Computed properties of PtPdV6Si3Ge (Pm)

This crystal was derived from PtPdNi6Si4 (Pm; itself made from Ni2Si by substitution) by replacing Ni by V, then replacing 25% of the Si by Ge in an ordered pattern.

We optimised the atoms and lattice with plane-wave r2SCAN in our DFT code, keeping the symmetry. We then ran the hybrid HSE06 (our DFT code) on the result. For comparison we relaxed it with PBEsol (our DFT code).

Computing times, on virtual CPUs of a shared AMD EPYC server
Method | k-points | One run
r2SCAN (our DFT code) | 6×7×4 | 2.3 min on 1 CPU
r2SCAN (VASP) | 6×7×4 | not given
PBEsol (our DFT code) | 6×7×4 | 88 s on 1 CPU
MS-PBEl (VASP) | 6×7×4 | not given
HISS (our DFT code) | 6×7×4 | 2.5 min on 6 CPUs
HSE06 (our DFT code) | 6×7×4 | 1.8 min on 6 CPUs
One run is the wall time to compute the 12-atom cell from scratch, at fixed geometry with those k-points, plus any analysis of its bands, orbitals and charges, which differs between methods.

HSE06 tends to make a metal's bands too wide and its moments too large, so a GGA is often nearer to measurement. The density of states is a broadened average over interpolated bands, and can be 20% or more from the value at the Fermi level itself.

data_PtPdV6Si3Ge
_symmetry_space_group_name_H-M 'Pm'
_symmetry_Int_Tables_number 6
_cell_length_a 5.26
_cell_length_b 4.053
_cell_length_c 7.667
_cell_angle_alpha 90
_cell_angle_beta 95.19
_cell_angle_gamma 90
loop_
_atom_site_label
_atom_site_fract_x
_atom_site_fract_y
_atom_site_fract_z
Ge1 0.2934 0.5 0.6241
Si1 0.6899 0 0.877
Si2 0.2046 0 0.1295
Si3 0.8059 0.5 0.3715
V1 0.1567 0 0.805
V2 0.8496 0.5 0.7093
V3 0.4079 0.5 0.9613
V4 0.9153 0.5 0.0296
V5 0.7012 0 0.2025
V6 0.0571 0 0.4393
Pd1 0.5704 0 0.5524
Pt1 0.3479 0.5 0.2986

At 0 K, the machine-learned potential PET-OMat-S finds no imaginary vibration in a supercell of 48 atoms. Its r2SCAN energy of mixing from PtPdV6Si4 and PtPdV6Ge4 in the Pm structure is +5 meV/atom.

Property | r2SCAN | HSE06 | PBEsol
Formation energy (eV/atom) | −0.409 | n/a | −0.438
Volume per atom (Å³) | 13.56 | n/a | 13.33
Density of states within 0.4 eV of E_F (states/eV per atom) | 0.66 | 0.43 | 0.75

It has no band gap in r2SCAN, and the states at the Fermi level are mainly V d. It has none in HISS or HSE06 either.